Relaxed structures: YRuCo2Ga4

In YRuCo2Ga4, one Ga atom in 16 (13-fold site) was replaced by Zn or Sn. All runs used one cell of 32 atoms, in which the atoms and the lattice relaxed.

YRuCo2Ga4 (R-3m), relaxed in r2SCAN:
{"group": "R-3m", "cell": {"a": 4.05, "c": 25.872}, "sites": [["Co", "6c", 0, 0, 0.236], ["Ga", "6c", 0, 0, 0.1298], ["Ga", "6c", 0, 0, 0.4032], ["Ru", "3b", 0, 0, 0.5], ["Y", "3a", 0, 0, 0]]}

YRuCo2Ga4 (R-3m), relaxed in HSE06:
{"group": "R-3m", "cell": {"a": 4.047, "c": 25.902}, "sites": [["Co", "6c", 0, 0, 0.2359], ["Ga", "6c", 0, 0, 0.1305], ["Ga", "6c", 0, 0, 0.4037], ["Ru", "3b", 0, 0, 0.5], ["Y", "3a", 0, 0, 0]]}

YRuCo2Ga4 (R-3m), relaxed in HISS:
{"group": "R-3m", "cell": {"a": 4.024, "c": 25.826}, "sites": [["Co", "6c", 0, 0, 0.2358], ["Ga", "6c", 0, 0, 0.1306], ["Ga", "6c", 0, 0, 0.4043], ["Ru", "3b", 0, 0, 0.5], ["Y", "3a", 0, 0, 0]]}

Zn substituting for Ga (13-fold site) in YRuCo2Ga4 (R-3m), 1 in 16, relaxed in r2SCAN:
{"group": "R3m", "cell": {"a": 8.105, "c": 25.827}, "sites": [["Co", "3a", 0, 0, 0.2366], ["Co", "3a", 0, 0, 0.763], ["Co", "9b", 0.0002, 0.5001, 0.2366], ["Co", "9b", 0.1682, 0.3365, 0.0968], ["Ga", "3a", 0, 0, 0.4029], ["Ga", "3a", 0, 0, 0.5964], ["Ga", "3a", 0, 0, 0.8707], ["Ga", "9b", 0.0019, 0.501, 0.869], ["Ga", "9b", 0.1667, 0.3335, 0.4631], ["Ga", "9b", 0.167, 0.3341, 0.9304], ["Ga", "9b", 0.1682, 0.3363, 0.7374], ["Ru", "3a", 0, 0, 0.5], ["Ru", "9b", 0.0029, 0.5015, 0.5004], ["Y", "3a", 0, 0, 0.0001], ["Y", "9b", 0.1676, 0.3352, 0.3335], ["Zn", "3a", 0, 0, 0.1287]]}

Zn substituting for Ga (13-fold site) in YRuCo2Ga4 (R-3m), 1 in 16, relaxed in PBEsol:
{"group": "R3m", "cell": {"a": 8.087, "c": 25.48}, "sites": [["Co", "3a", 0, 0, 0.2371], ["Co", "3a", 0, 0, 0.7636], ["Co", "9b", 0.0032, 0.5016, 0.2366], ["Co", "9b", 0.1667, 0.3335, 0.0967], ["Ga", "3a", 0, 0, 0.129], ["Ga", "3a", 0, 0, 0.4026], ["Ga", "3a", 0, 0, 0.5984], ["Ga", "9b", 0.0003, 0.5001, 0.8706], ["Ga", "9b", 0.0008, 0.5004, 0.4018], ["Ga", "9b", 0.0033, 0.5016, 0.5971], ["Ga", "9b", 0.1675, 0.3351, 0.4638], ["Ru", "3a", 0, 0, 0.5001], ["Ru", "9b", 0.168, 0.3359, 0.8329], ["Y", "3a", 0, 0, 0.9999], ["Y", "9b", 0.0023, 0.5011, 0.9998], ["Zn", "3a", 0, 0, 0.8717]]}

Zn substituting for Ga (13-fold site) in YRuCo2Ga4 (R-3m), 1 in 16, relaxed in HSE06:
{"group": "R3m", "cell": {"a": 8.101, "c": 25.858}, "sites": [["Co", "3a", 0, 0, 0.237], ["Co", "3a", 0, 0, 0.763], ["Co", "9b", 0.0044, 0.5022, 0.2369], ["Co", "9b", 0.1668, 0.3336, 0.0965], ["Ga", "3a", 0, 0, 0.13], ["Ga", "3a", 0, 0, 0.4042], ["Ga", "3a", 0, 0, 0.5967], ["Ga", "9b", 0, 0.5, 0.8695], ["Ga", "9b", 0.001, 0.5005, 0.4034], ["Ga", "9b", 0.0033, 0.5016, 0.5954], ["Ga", "9b", 0.1677, 0.3355, 0.4652], ["Ru", "3a", 0, 0, 0.5], ["Ru", "9b", 0.1685, 0.337, 0.8328], ["Y", "3a", 0, 0, 0.0002], ["Y", "9b", 0.0018, 0.5009, 0.9997], ["Zn", "3a", 0, 0, 0.8705]]}

Zn substituting for Ga (13-fold site) in YRuCo2Ga4 (R-3m), 1 in 16, relaxed in HISS:
{"group": "R3m", "cell": {"a": 8.057, "c": 25.774}, "sites": [["Co", "3a", 0, 0, 0.2368], ["Co", "3a", 0, 0, 0.7631], ["Co", "9b", 0.0003, 0.5001, 0.2367], ["Co", "9b", 0.1691, 0.3383, 0.0967], ["Ga", "3a", 0, 0, 0.4038], ["Ga", "3a", 0, 0, 0.5952], ["Ga", "3a", 0, 0, 0.8701], ["Ga", "9b", 0, 0.5, 0.1305], ["Ga", "9b", 0.0021, 0.5011, 0.868], ["Ga", "9b", 0.1673, 0.3346, 0.9294], ["Ga", "9b", 0.1685, 0.337, 0.7384], ["Ru", "3a", 0, 0, 0.4999], ["Ru", "9b", 0.004, 0.502, 0.5005], ["Y", "3a", 0, 0, 0.9995], ["Y", "9b", 0.1676, 0.3351, 0.3337], ["Zn", "3a", 0, 0, 0.1297]]}

Sn substituting for Ga (13-fold site) in YRuCo2Ga4 (R-3m), 1 in 16, relaxed in r2SCAN:
{"group": "R3m", "cell": {"a": 8.147, "c": 25.947}, "sites": [["Co", "3a", 0, 0, 0.235], ["Co", "3a", 0, 0, 0.7644], ["Co", "9b", 0.0055, 0.5028, 0.2372], ["Co", "9b", 0.1669, 0.3337, 0.0973], ["Ga", "3a", 0, 0, 0.1269], ["Ga", "3a", 0, 0, 0.4032], ["Ga", "3a", 0, 0, 0.5974], ["Ga", "9b", 0.0003, 0.5001, 0.403], ["Ga", "9b", 0.0018, 0.5009, 0.129], ["Ga", "9b", 0.1674, 0.3347, 0.2035], ["Ga", "9b", 0.1705, 0.341, 0.9308], ["Ru", "3a", 0, 0, 0.5002], ["Ru", "9b", 0.1707, 0.3414, 0.8327], ["Sn", "3a", 0, 0, 0.8709], ["Y", "3a", 0, 0, 0], ["Y", "9b", 0.1671, 0.3343, 0.3338]]}

Sn substituting for Ga (13-fold site) in YRuCo2Ga4 (R-3m), 1 in 16, relaxed in PBEsol:
{"group": "R3m", "cell": {"a": 8.13, "c": 25.605}, "sites": [["Co", "3a", 0, 0, 0.2351], ["Co", "3a", 0, 0, 0.7641], ["Co", "9b", 0.0058, 0.5029, 0.2374], ["Co", "9b", 0.1669, 0.3337, 0.0969], ["Ga", "3a", 0, 0, 0.1266], ["Ga", "3a", 0, 0, 0.402], ["Ga", "3a", 0, 0, 0.5987], ["Ga", "9b", 0.0004, 0.5002, 0.4018], ["Ga", "9b", 0.0018, 0.5009, 0.1288], ["Ga", "9b", 0.1673, 0.3346, 0.2039], ["Ga", "9b", 0.1703, 0.3407, 0.932], ["Ru", "3a", 0, 0, 0.5003], ["Ru", "9b", 0.1707, 0.3415, 0.8327], ["Sn", "3a", 0, 0, 0.8712], ["Y", "3a", 0, 0, 0], ["Y", "9b", 0.1671, 0.3341, 0.3338]]}

Sn substituting for Ga (13-fold site) in YRuCo2Ga4 (R-3m), 1 in 16, relaxed in HSE06:
{"group": "R3m", "cell": {"a": 8.143, "c": 25.933}, "sites": [["Co", "3a", 0, 0, 0.235], ["Co", "3a", 0, 0, 0.7643], ["Co", "9b", 0.0044, 0.5022, 0.2369], ["Co", "9b", 0.1667, 0.3335, 0.0974], ["Ga", "3a", 0, 0, 0.1285], ["Ga", "3a", 0, 0, 0.4036], ["Ga", "3a", 0, 0, 0.5967], ["Ga", "9b", 0.002, 0.501, 0.1296], ["Ga", "9b", 0.1667, 0.3333, 0.7368], ["Ga", "9b", 0.1673, 0.3347, 0.2025], ["Ga", "9b", 0.1707, 0.3415, 0.9305], ["Ru", "3a", 0, 0, 0.5001], ["Ru", "9b", 0.1698, 0.3396, 0.8329], ["Sn", "3a", 0, 0, 0.8708], ["Y", "3a", 0, 0, 0], ["Y", "9b", 0.1675, 0.335, 0.3338]]}

Sn substituting for Ga (13-fold site) in YRuCo2Ga4 (R-3m), 1 in 16, relaxed in HISS:
{"group": "R3m", "cell": {"a": 8.095, "c": 25.876}, "sites": [["Co", "3a", 0, 0, 0.2349], ["Co", "3a", 0, 0, 0.7648], ["Co", "9b", 0.0042, 0.5021, 0.2366], ["Co", "9b", 0.1667, 0.3335, 0.0977], ["Ga", "3a", 0, 0, 0.1285], ["Ga", "3a", 0, 0, 0.4041], ["Ga", "3a", 0, 0, 0.596], ["Ga", "9b", 0.0001, 0.5001, 0.4041], ["Ga", "9b", 0.002, 0.501, 0.1296], ["Ga", "9b", 0.1673, 0.3346, 0.2024], ["Ga", "9b", 0.1707, 0.3414, 0.9299], ["Ru", "3a", 0, 0, 0.5001], ["Ru", "9b", 0.1697, 0.3394, 0.8329], ["Sn", "3a", 0, 0, 0.8709], ["Y", "3a", 0, 0, 0], ["Y", "9b", 0.1675, 0.335, 0.3337]]}
